Crystal record: BiPbO2 (P63/mmc)

BiPbO2 was derived from AuPbO2 (P63/mmc) by replacing Au by Bi.

How was it computed?
VASP relaxed the cell in PBE, with PBE PAW potentials (O, Pb_d, Bi_d), a 520 eV cutoff, Gaussian smearing of 0.1 eV. A copy was also relaxed with the machine-learned potential MACE-MPA-0.

Computing times, on virtual CPUs of a shared server
Method | k-points | One run
PBE (VASP) | 11×11×3 | 3.9 min on 1 CPU
TPSS (VASP) | 11×11×3 | 6.3 min on 1 CPU
MACE-MPA-0 | n/a | under 1 s on 1 CPU
One run is the wall time to compute the 8-atom cell from scratch, at fixed geometry with those k-points, plus any analysis of its bands, orbitals and charges, which differs between methods.

A machine-learned potential finds that this structure, once disturbed, distorts and gains at least 31 meV per atom. The density of states is a broadened average over interpolated bands, and can be 20% or more from the value at the Fermi level itself.

Where are the atoms?
The crystal is hexagonal (P63/mmc). Its primitive cell in extended XYZ format, in Å:
8
Lattice="0 1.8026 -3.1222 0 1.8026 3.1222 14.4557 0 0" pbc="T T T"
O 1.341 1.803 1.041
O 8.568 1.803 -1.041
O 13.115 1.803 -1.041
O 5.887 1.803 1.041
Bi 3.614 1.803 1.041
Bi 10.842 1.803 -1.041
Pb 7.228 0 0
Pb 0 0 0

What is known of its stability?
At 0 K, MACE-MPA-0 finds it unstable, with imaginary vibration in a supercell of 32 atoms (down to 112i cm⁻¹).

What does the calculation predict?
Formation energy (eV/atom): PBE gives −0.802, MACE-MPA-0 gives −0.960
Volume per atom (Å³): PBE gives 20.34, MACE-MPA-0 gives 20.28
Bulk modulus (GPa): MACE-MPA-0 gives 70
Density of states at E_F (states/eV per atom): PBE gives 0.50

It has no band gap in PBE, and the states at the Fermi level are mainly O p and Pb s.